Pt3Ag2 (C2/m)

The starting structure is that of Pt (Fm-3m), with 2/5 of the Pt replaced by Ag in one ordered arrangement.

The geometry is from r2SCAN (VASP, 450 eV cutoff) under symmetry constraints. Values from PBEsol (VASP) and the machine-learned potential PET-MAD-S 1.6 follow a separate relaxation.

Computing times, on virtual CPUs of a shared Intel Xeon server
Method | k-points | One run
r2SCAN (VASP) | 10×10×8 | not given
r2SCAN (GPAW) | 10×10×8 | 5.1 min on 8 CPUs
PBEsol (VASP) | 10×10×8 | not given
PET-MAD-S 1.6 | n/a | under 1 s on 1 CPU
One run is the wall time to compute the 5-atom cell from scratch, at fixed geometry with those k-points, plus any analysis of its bands, orbitals and charges, which differs between methods.

The density of states is a broadened average over interpolated bands, and can be 20% or more from the value at the Fermi level itself.

The crystal is monoclinic (C2/m). Its primitive cell in POSCAR format:
Pt3Ag2
1.0
4.3727 -2.001 -0.0724
4.3727 2.001 -0.0724
-4.4453 0 4.6467
Ag Pt
2 3
Direct
0.1021 0.1021 0.4052
0.8979 0.8979 0.5948
0.7064 0.7064 0.8149
0.5 0.5 0
0.2936 0.2936 0.1851

At 0 K, PBEsol finds no imaginary vibration at the zone centre. In r2SCAN it is unstable against its elements.

Formation energy (eV/atom): r2SCAN gives 0.023, PBEsol gives 0.050, PET-MAD-S 1.6 gives 0.047
Volume per atom (Å³): r2SCAN gives 16.01, PBEsol gives 15.54, PET-MAD-S 1.6 gives 16.11
Bulk modulus (GPa): PBEsol gives 206, PET-MAD-S 1.6 gives 151
Density of states at E_F (states/eV per atom): r2SCAN gives 0.74, PBEsol gives 0.84
Shear modulus (GPa): PBEsol gives 60, PET-MAD-S 1.6 gives 40
Debye temperature from elasticity (K): PBEsol gives 252, PET-MAD-S 1.6 gives 208
Highest phonon at Γ (cm⁻¹): PBEsol gives 194, PET-MAD-S 1.6 gives 185

It has no band gap in r2SCAN, and the states at the Fermi level are mainly Pt d.